Relaxed structures: GeS

In GeS, every S atom was replaced by O, Se or Te. Each began in the structure of GeS, and the atoms and the lattice relaxed within its symmetry.

GeS (P21/m), relaxed in rVV10 (our DFT code):
{"group": "P2_1/m", "cell": {"a": 4.244, "b": 3.795, "c": 5.708, "beta": 107.66}, "sites": [["Ge", "2e", 0.2551, 0.75, 0.2534], ["S", "2e", 0.1508, 0.75, 0.7965]]}

GeS (P21/m), relaxed in LDA (VASP):
{"group": "P2_1/m", "cell": {"a": 3.957, "b": 3.699, "c": 5.44, "beta": 108.92}, "sites": [["Ge", "2e", 0.2813, 0.75, 0.2651], ["S", "2e", 0.155, 0.75, 0.7926]]}

GeO (P21/m), relaxed in rVV10 (our DFT code):
{"group": "P2_1/m", "cell": {"a": 3.576, "b": 3.194, "c": 5.713, "beta": 92.07}, "sites": [["Ge", "2e", 0.1253, 0.25, 0.2212], ["O", "2e", 0.1989, 0.25, 0.8764]]}

GeO (P21/m), relaxed in r2SCAN+rVV10 (our DFT code):
{"group": "P2_1/m", "cell": {"a": 3.639, "b": 3.068, "c": 5.623, "beta": 93.13}, "sites": [["Ge", "2e", 0.106, 0.25, 0.2241], ["O", "2e", 0.1964, 0.25, 0.8833]]}

GeSe (Pmmn), unstable to distortion according to a learned potential, relaxed in rVV10 (our DFT code):
{"group": "Pmmn", "origin": 2, "cell": {"a": 4.018, "b": 5.78, "c": 4.193}, "sites": [["Ge", "2b", 0.25, 0.75, 0.1946], ["Se", "2a", 0.25, 0.25, 0.2325]]}

GeSe (started in Pmmn), unstable to distortion according to a learned potential, relaxed in r2SCAN+rVV10 (our DFT code):
{"group": "P2_1/m", "cell": {"a": 4.118, "b": 3.914, "c": 5.64, "beta": 90.01}, "sites": [["Ge", "2e", 0.1932, 0.75, 0.2498], ["Se", "2e", 0.2297, 0.75, 0.75]]}

GeSe (P21/m), held on the lattice of GeS, relaxed in rVV10 (our DFT code):
{"group": "P2_1/m", "cell": {"a": 4.244, "b": 3.795, "c": 5.709, "beta": 107.63}, "sites": [["Ge", "2e", 0.2656, 0.75, 0.2763], ["Se", "2e", 0.169, 0.75, 0.7907]]}

GeSe (P21/m), held on the lattice of GeS, relaxed in r2SCAN+rVV10 (our DFT code):
{"group": "P2_1/m", "cell": {"a": 4.352, "b": 3.639, "c": 5.621, "beta": 111.18}, "sites": [["Ge", "2e", 0.2504, 0.75, 0.3119], ["Se", "2e", 0.1704, 0.75, 0.7998]]}
